Orthorhombic CdPbAs2 from first principles

This crystal was derived from CdGeAs2 (I-42d) by rearranging the Ge and Cd atoms into a pattern of space group Aem2, then replacing Ge by Pb.

The geometry is from r2SCAN (VASP, 500 eV cutoff) under symmetry constraints. Single-point runs followed with LDA (GPAW). Values from PBEsol (VASP) and the machine-learned potential PET-OMAD-S follow a separate relaxation.

Computing times, on virtual CPUs of a shared Intel Xeon server
Method | k-points | One run
r2SCAN (VASP) | 5×5×4 | not given
r2SCAN (GPAW) | 5×5×4 | 21 min on 8 CPUs
PBEsol (VASP) | 5×5×4 | not given
LDA (GPAW) | 5×5×4 | 3.4 min on 8 CPUs
SCAN (VASP) | 5×5×4 | not given
PET-OMAD-S | n/a | under 1 s on 1 CPU
One run is the wall time to compute the 16-atom cell from scratch, at fixed geometry with those k-points, plus any analysis of its bands, orbitals and charges, which differs between methods.

The density of states is a broadened average over interpolated bands, and can be 20% or more from the value at the Fermi level itself.

Property | Method and value
Formation energy (eV/atom) | r2SCAN gives −0.052, PBEsol gives 0.089, PET-OMAD-S gives 0.107
Volume per atom (Å³) | r2SCAN gives 30.13, PBEsol gives 29.62, PET-OMAD-S gives 29.53
Bulk modulus (GPa) | PET-OMAD-S gives 45
Density of states within 0.4 eV of E_F (states/eV per atom) | r2SCAN gives 0.13, PBEsol gives 0.18, LDA gives 0.19

It has no band gap in r2SCAN.

At 0 K, PET-OMAD-S finds no imaginary vibration at the zone centre.

The crystal is orthorhombic (Aem2). Its primitive cell in extended XYZ format, in Å:
16
Lattice="-2.4435 7.2145 0 -7.6169 0.0598 0 0 0 8.797" pbc="T T T"
Pb -0.009 0.006 0.075
Pb -5.039 3.643 4.324
Pb -3.895 0.093 6.598
Pb -1.309 3.67 6.598
Cd -8.738 3.595 2.199
Cd -6.152 7.172 2.199
Cd -5.028 3.636 0.049
Cd -10.059 7.273 4.349
As -5.088 0.911 4.309
As -2.502 4.488 0.09
As -6.274 4.536 6.637
As -1.276 0.923 2.245
As -5.046 0.969 0.09
As -2.459 4.547 4.309
As -1.244 0.899 6.559
As -6.306 4.56 2.154